Relaxed structures: Pt5AlSi

One point defect at a time was put into Pt5AlSi: Pt-on-Al antisite; Si vacancy; Pt vacancy (12-fold site). The perfect cell has 28 atoms. Its lattice was held, and the atoms relaxed.

A neutral Pt-on-Al antisite in Pt5AlSi (P4/mmm), 28-atom cell, relaxed in r2SCAN:
{"group": "I4/mmm", "cell": {"a": 7.811, "c": 13.832}, "sites": [["Al", "2a", 0, 0, 0], ["Al", "4c", 0, 0.5, 0], ["Pt", "2b", 0, 0, 0.5], ["Pt", "8h", 0.2409, 0.2409, 0], ["Pt", "16n", 0, 0.2484, 0.3579], ["Pt", "16n", 0, 0.2516, 0.1466], ["Si", "8f", 0.25, 0.25, 0.25]]}

A neutral Pt-on-Al antisite in Pt5AlSi (P4/mmm), 28-atom cell, relaxed in PBEsol:
{"group": "I4/mmm", "cell": {"a": 7.787, "c": 13.766}, "sites": [["Al", "2a", 0, 0, 0], ["Al", "4c", 0, 0.5, 0], ["Pt", "2b", 0, 0, 0.5], ["Pt", "8h", 0.2422, 0.2422, 0], ["Pt", "16n", 0, 0.2482, 0.3581], ["Pt", "16n", 0, 0.2515, 0.146], ["Si", "8f", 0.25, 0.25, 0.25]]}

A neutral Si vacancy in Pt5AlSi (P4/mmm), 28-atom cell, relaxed in r2SCAN:
{"group": "I4/mmm", "cell": {"a": 7.811, "c": 13.832}, "sites": [["Al", "8f", 0.25, 0.25, 0.25], ["Pt", "4d", 0, 0.5, 0.25], ["Pt", "4e", 0, 0, 0.2477], ["Pt", "16n", 0, 0.2453, 0.1039], ["Pt", "16n", 0, 0.2502, 0.3924], ["Si", "2b", 0, 0, 0.5], ["Si", "4c", 0, 0.5, 0]]}

A neutral Si vacancy in Pt5AlSi (P4/mmm), 28-atom cell, relaxed in PBEsol:
{"group": "I4/mmm", "cell": {"a": 7.787, "c": 13.766}, "sites": [["Al", "8f", 0.25, 0.25, 0.25], ["Pt", "4d", 0, 0.5, 0.25], ["Pt", "4e", 0, 0, 0.2477], ["Pt", "16n", 0, 0.2448, 0.1036], ["Pt", "16n", 0, 0.2502, 0.3921], ["Si", "2b", 0, 0, 0.5], ["Si", "4c", 0, 0.5, 0]]}

A neutral Pt vacancy (12-fold site) in Pt5AlSi (P4/mmm), 28-atom cell, relaxed in r2SCAN:
{"group": "I4/mmm", "cell": {"a": 7.811, "c": 13.832}, "sites": [["Al", "8h", 0.2466, 0.2466, 0], ["Pt", "2b", 0, 0, 0.5], ["Pt", "4c", 0, 0.5, 0], ["Pt", "16n", 0, 0.2487, 0.1386], ["Pt", "16n", 0, 0.2498, 0.3558], ["Si", "4d", 0, 0.5, 0.25], ["Si", "4e", 0, 0, 0.246]]}

A neutral Pt vacancy (12-fold site) in Pt5AlSi (P4/mmm), 28-atom cell, relaxed in PBEsol:
{"group": "I4/mmm", "cell": {"a": 7.787, "c": 13.766}, "sites": [["Al", "8h", 0.2462, 0.2462, 0], ["Pt", "2b", 0, 0, 0.5], ["Pt", "4c", 0, 0.5, 0], ["Pt", "16n", 0, 0.2489, 0.1388], ["Pt", "16n", 0, 0.2498, 0.3563], ["Si", "4d", 0, 0.5, 0.25], ["Si", "4e", 0, 0, 0.2464]]}
